Relaxed structures: EuCo2Si2

Films of EuCo2Si2 with (101) faces were cut to different thicknesses. Each has the bulk's composition, and bare surfaces. Indices refer to the conventional cell of the ordered crystal (I4/mmm). The in-plane lattice was held at the bulk's, and all atoms relaxed.

EuCo2Si2 (I4/mmm), spin-polarized, relaxed in PBE (VASP):
{"group": "I4/mmm", "cell": {"a": 3.915, "c": 10.039}, "sites": [["Co", "4d", 0, 0.5, 0.25], ["Eu", "2a", 0, 0, 0], ["Si", "4e", 0, 0, 0.3666]]}

The (101) surface of EuCo2Si2 (I4/mmm), 3.6 Å film, spin-polarized, relaxed in PBE (VASP):
5
Lattice="5.7318 0 0 -1.3367 3.6792 0 0 0 15.6738" pbc="T T F"
Si 4.106 1.492 6.357
Co 2.902 3.137 7.09
Eu 1.337 0.486 7.837
Co 4.166 1.514 8.584
Si 2.962 3.159 9.316

The (101) surface of EuCo2Si2 (I4/mmm), 7.3 Å film, spin-polarized, relaxed in PBE (VASP):
10
Lattice="5.7318 0 0 -1.3367 3.6792 0 0 0 19.3207" pbc="T T F"
Si 4.257 1.547 6.521
Co 3.026 3.182 7.18
Eu 1.409 0.512 7.54
Co 4.156 1.51 8.831
Si 2.452 2.973 9.307
Si 0.222 2.163 10.014
Co 4.249 3.626 10.489
Eu 2.601 0.945 11.781
Co -0.352 1.954 12.14
Si 4.148 3.59 12.8

The (101) surface of EuCo2Si2 (I4/mmm), 10.9 Å film, spin-polarized, relaxed in PBE (VASP):
15
Lattice="5.7318 0 0 -1.3367 3.6792 0 0 0 22.9677" pbc="T T F"
Si 4.181 1.519 6.469
Co 2.938 3.15 7.118
Eu 1.34 0.487 7.556
Co 4.165 1.513 8.789
Si 2.476 2.982 9.258
Si 0.16 2.141 10.133
Co 4.21 3.612 10.572
Eu 2.673 0.971 11.484
Co -0.199 2.01 12.396
Si 3.85 3.481 12.835
Si 1.534 2.64 13.71
Co 1.182 0.429 14.178
Eu 4.007 1.456 15.412
Co 1.073 2.472 15.85
Si 1.166 0.424 16.499
